Relaxed structures: WNb3S7Se

Hydrostatic pressure was applied to WNb3S7Se. The atoms and the lattice relaxed at each pressure.

WNb3S7Se (P3m1), relaxed in rev-vdW-DF2 (CP2K):
{"group": "P3m1", "cell": {"a": 3.302, "c": 24.567}, "sites": [["Nb", "1a", 0, 0, 0.371], ["Nb", "1a", 0, 0, 0.8765], ["Nb", "1b", "1/3", "2/3", 0.6319], ["S", "1a", 0, 0, 0.0615], ["S", "1a", 0, 0, 0.1861], ["S", "1a", 0, 0, 0.6946], ["S", "1b", "1/3", "2/3", 0.3068], ["S", "1b", "1/3", "2/3", 0.4351], ["S", "1b", "1/3", "2/3", 0.8125], ["S", "1b", "1/3", "2/3", 0.9407], ["Se", "1a", 0, 0, 0.5595], ["W", "1b", "1/3", "2/3", 0.1238]]}

WNb3S7Se (P3m1), at 1.5 GPa, relaxed in PBE+D3(BJ) (VASP):
{"group": "P3m1", "cell": {"a": 3.26, "c": 23.697}, "sites": [["Nb", "1a", 0, 0, 0.3719], ["Nb", "1a", 0, 0, 0.8761], ["Nb", "1b", "1/3", "2/3", 0.6311], ["S", "1a", 0, 0, 0.0595], ["S", "1a", 0, 0, 0.1888], ["S", "1a", 0, 0, 0.6962], ["S", "1b", "1/3", "2/3", 0.3053], ["S", "1b", "1/3", "2/3", 0.4382], ["S", "1b", "1/3", "2/3", 0.8098], ["S", "1b", "1/3", "2/3", 0.9425], ["Se", "1a", 0, 0, 0.5565], ["W", "1b", "1/3", "2/3", 0.1242]]}

WNb3S7Se (P3m1), at 1.5 GPa, relaxed in rev-vdW-DF2 (CP2K):
{"group": "P3m1", "cell": {"a": 3.286, "c": 24.127}, "sites": [["Nb", "1a", 0, 0, 0.3711], ["Nb", "1a", 0, 0, 0.8766], ["Nb", "1b", "1/3", "2/3", 0.6318], ["S", "1a", 0, 0, 0.0603], ["S", "1a", 0, 0, 0.1873], ["S", "1a", 0, 0, 0.6957], ["S", "1b", "1/3", "2/3", 0.3056], ["S", "1b", "1/3", "2/3", 0.4363], ["S", "1b", "1/3", "2/3", 0.8114], ["S", "1b", "1/3", "2/3", 0.942], ["Se", "1a", 0, 0, 0.5581], ["W", "1b", "1/3", "2/3", 0.1239]]}

WNb3S7Se (P3m1), at 3 GPa, relaxed in PBE+D3(BJ) (VASP):
{"group": "P3m1", "cell": {"a": 3.245, "c": 23.367}, "sites": [["Nb", "1a", 0, 0, 0.3718], ["Nb", "1a", 0, 0, 0.8762], ["Nb", "1b", "1/3", "2/3", 0.631], ["S", "1a", 0, 0, 0.0586], ["S", "1a", 0, 0, 0.1899], ["S", "1a", 0, 0, 0.697], ["S", "1b", "1/3", "2/3", 0.3043], ["S", "1b", "1/3", "2/3", 0.4391], ["S", "1b", "1/3", "2/3", 0.8089], ["S", "1b", "1/3", "2/3", 0.9436], ["Se", "1a", 0, 0, 0.5553], ["W", "1b", "1/3", "2/3", 0.1244]]}

WNb3S7Se (P3m1), at 3 GPa, relaxed in rev-vdW-DF2 (CP2K):
{"group": "P3m1", "cell": {"a": 3.272, "c": 23.792}, "sites": [["Nb", "1a", 0, 0, 0.3711], ["Nb", "1a", 0, 0, 0.8766], ["Nb", "1b", "1/3", "2/3", 0.6316], ["S", "1a", 0, 0, 0.0595], ["S", "1a", 0, 0, 0.1883], ["S", "1a", 0, 0, 0.6965], ["S", "1b", "1/3", "2/3", 0.3047], ["S", "1b", "1/3", "2/3", 0.4373], ["S", "1b", "1/3", "2/3", 0.8105], ["S", "1b", "1/3", "2/3", 0.943], ["Se", "1a", 0, 0, 0.5569], ["W", "1b", "1/3", "2/3", 0.124]]}

WNb3S7Se (P3m1), at 6 GPa, relaxed in PBE+D3(BJ) (VASP):
{"group": "P3m1", "cell": {"a": 3.217, "c": 22.934}, "sites": [["Nb", "1a", 0, 0, 0.3717], ["Nb", "1a", 0, 0, 0.8763], ["Nb", "1b", "1/3", "2/3", 0.6309], ["S", "1a", 0, 0, 0.0572], ["S", "1a", 0, 0, 0.1912], ["S", "1a", 0, 0, 0.6983], ["S", "1b", "1/3", "2/3", 0.3029], ["S", "1b", "1/3", "2/3", 0.4404], ["S", "1b", "1/3", "2/3", 0.8078], ["S", "1b", "1/3", "2/3", 0.9451], ["Se", "1a", 0, 0, 0.5538], ["W", "1b", "1/3", "2/3", 0.1243]]}

WNb3S7Se (P3m1), at 6 GPa, relaxed in rev-vdW-DF2 (CP2K):
{"group": "P3m1", "cell": {"a": 3.246, "c": 23.291}, "sites": [["Nb", "1a", 0, 0, 0.3712], ["Nb", "1a", 0, 0, 0.8767], ["Nb", "1b", "1/3", "2/3", 0.6313], ["S", "1a", 0, 0, 0.0582], ["S", "1a", 0, 0, 0.19], ["S", "1a", 0, 0, 0.6976], ["S", "1b", "1/3", "2/3", 0.3034], ["S", "1b", "1/3", "2/3", 0.4389], ["S", "1b", "1/3", "2/3", 0.8091], ["S", "1b", "1/3", "2/3", 0.9445], ["Se", "1a", 0, 0, 0.555], ["W", "1b", "1/3", "2/3", 0.1242]]}
